Orthorhombic NaTlZn2F6 from first principles

The starting structure is that of TlZnF3 (Pmm2), with half of the Tl replaced by Na in one ordered arrangement.

We optimised the atoms and lattice with plane-wave PBEsol in VASP, keeping the symmetry. We then ran the hybrid HSE06@PBE (GPAW) and SCAN (VASP) on the result. For comparison we relaxed it with the machine-learned potential SevenNet-0.

Computing times, on virtual CPUs of a shared server
Method | k-points | One run
PBEsol (VASP) | 6×3×6 | not given
SCAN (VASP) | 6×3×6 | not given
HSE06@PBE (GPAW) | 3×2×3 | 86 s on 2 CPUs
SevenNet-0 | n/a | under 1 s on 1 CPU
One run is the wall time to compute the 10-atom cell from scratch, at fixed geometry with those k-points, plus any analysis of its bands, orbitals and charges, which differs between methods.

The HSE06@PBE k-mesh misses a band edge, which was reached by a step of 0.27 eV along the PBEsol bands. Spin-orbit coupling is left out of the properties listed below, though the crystal holds Tl.

The crystal is orthorhombic, Pmm2 (No. 25), with a = 4.058 Å, b = 8.114 Å, c = 4.071 Å. Its sites are F 1c (1/2, 0, 0.506), 2g (0, 0.264, 0.517), 2h (1/2, 0.261, 0.006), 1d (1/2, 1/2, 0.538); Na 1b (0, 1/2, 0.890); Zn 2h (1/2, 0.254, 0.499); Tl 1a (0, 0, 0.002). Na has 4 F at 2.45 to 2.48 Å; Zn has 6 F at 2.01 to 2.06 Å.

Property | Method and value
Band gap (eV) | PBEsol gives 3.70, HSE06@PBE gives 5.07, SCAN gives 4.39
Formation energy (eV/atom) | PBEsol gives −2.266, SevenNet-0 gives −2.261
Volume per atom (Å³) | PBEsol gives 13.40, SevenNet-0 gives 14.17
Mean static permittivity | PBEsol gives 24.6
Bulk modulus (GPa) | PBEsol gives 76, SevenNet-0 gives 64
Harmonic-mean electron mass (m_e) | PBEsol gives 0.623, SCAN gives 0.608

In PBEsol the gap is indirect; the valence edge is mainly F p and Tl s.

At 0 K, PBEsol finds no imaginary vibration at the zone centre, though SevenNet-0 finds it unstable, with imaginary vibration in a supercell of 40 atoms (down to 53i cm⁻¹).